Relaxed structures: CoGe

Biaxial strain was applied to CoGe in the (001) plane. Positive strain is tensile. The atoms and the rest of the lattice relaxed, so that the only stress is the imposed one.

CoGe (C2/m), +1.5% biaxial strain in the (001) plane, relaxed in PBE (GPAW):
{"group": "C2/m", "cell": {"a": 11.911, "b": 3.818, "c": 4.89, "beta": 99.67}, "sites": [["Co", "2a", 0, 0, 0], ["Co", "2c", 0, 0, 0.5], ["Co", "4i", 0.1946, 0, 0.3258], ["Ge", "4i", 0.0695, 0.5, 0.2817], ["Ge", "4i", 0.1831, 0, 0.8181]]}

CoGe (C2/m), +3% biaxial strain in the (001) plane, relaxed in PBE (GPAW):
{"group": "C2/m", "cell": {"a": 12.087, "b": 3.874, "c": 4.853, "beta": 100.02}, "sites": [["Co", "2a", 0, 0, 0], ["Co", "2c", 0, 0, 0.5], ["Co", "4i", 0.1931, 0, 0.3266], ["Ge", "4i", 0.0696, 0.5, 0.2832], ["Ge", "4i", 0.1829, 0, 0.8189]]}

CoGe (C2/m), +4.5% biaxial strain in the (001) plane, relaxed in PBE (GPAW):
{"group": "C2/m", "cell": {"a": 12.263, "b": 3.931, "c": 4.82, "beta": 100.46}, "sites": [["Co", "2a", 0, 0, 0], ["Co", "2c", 0, 0, 0.5], ["Co", "4i", 0.1915, 0, 0.3279], ["Ge", "4i", 0.0697, 0.5, 0.2849], ["Ge", "4i", 0.1827, 0, 0.8204]]}

CoGe (C2/m), +4.5% biaxial strain in the (001) plane, other dimensions held, relaxed in PBE (GPAW):
{"group": "C2/m", "cell": {"a": 12.263, "b": 3.931, "c": 4.938, "beta": 99.83}, "sites": [["Co", "2a", 0, 0, 0], ["Co", "2c", 0, 0, 0.5], ["Co", "4i", 0.191, 0, 0.3253], ["Ge", "4i", 0.0682, 0.5, 0.2818], ["Ge", "4i", 0.1825, 0, 0.8167]]}
